HfSnTe3S (Pm)

HfSnTe3S was modelled from HfSnS4 (P2/m; itself made from HfS2 by substitution) by replacing 75% of the S by Te in an ordered pattern.

How was it computed?
Structure relaxed by r2SCAN+D3(BJ) in the program VASP. Relaxed separately: PBE+D3(BJ) (VASP).

Computing times, on virtual CPUs of a shared server
Method | k-points | One run
r2SCAN+D3(BJ) (VASP) | 6×10×6 | not given
r2SCAN+D3(BJ) (GPAW) | 6×10×6 | 6 min on 8 CPUs
PBE+D3(BJ) (VASP) | 6×10×6 | not given
LAK (VASP) | 6×10×6 | not given
One run is the wall time to compute the 6-atom cell from scratch, at fixed geometry with those k-points, plus any analysis of its bands, orbitals and charges, which differs between methods.

The density of states is a broadened average over interpolated bands, and can be 20% or more from the value at the Fermi level itself. The formation energy's elemental references include the S8 molecule.

What does the calculation predict?
Formation energy (eV/atom): r2SCAN+D3(BJ) gives −0.716, PBE+D3(BJ) gives −0.608
Volume per atom (Å³): r2SCAN+D3(BJ) gives 30.61, PBE+D3(BJ) gives 29.19
Density of states within 0.4 eV of E_F (states/eV per atom): r2SCAN+D3(BJ) gives 0.24, PBE+D3(BJ) gives 0.33

It has no band gap in r2SCAN+D3(BJ), and the states at the Fermi level are mainly Te p.

What is known of its stability?
Its r2SCAN+D3(BJ) energy of mixing from HfSnS4 and HfSnTe4 in the P2/m structure is −21 meV/atom.

Where are the atoms?
{"space_group": "Pm (No. 6)", "abc_angstrom": [6.62, 3.852, 7.202], "angles": [90, 91.04, 90], "sites": [["Te", "1a", 0.7409, 0, 0.3432], ["Te", "1b", 0.254, 0.5, 0.1394], ["S", "1b", 0.766, 0.5, 0.8538], ["Te", "1a", 0.2556, 0, 0.7047], ["Sn", "1b", 0.0392, 0.5, 0.4731], ["Hf", "1a", 0.9443, 0, 0.9858]]}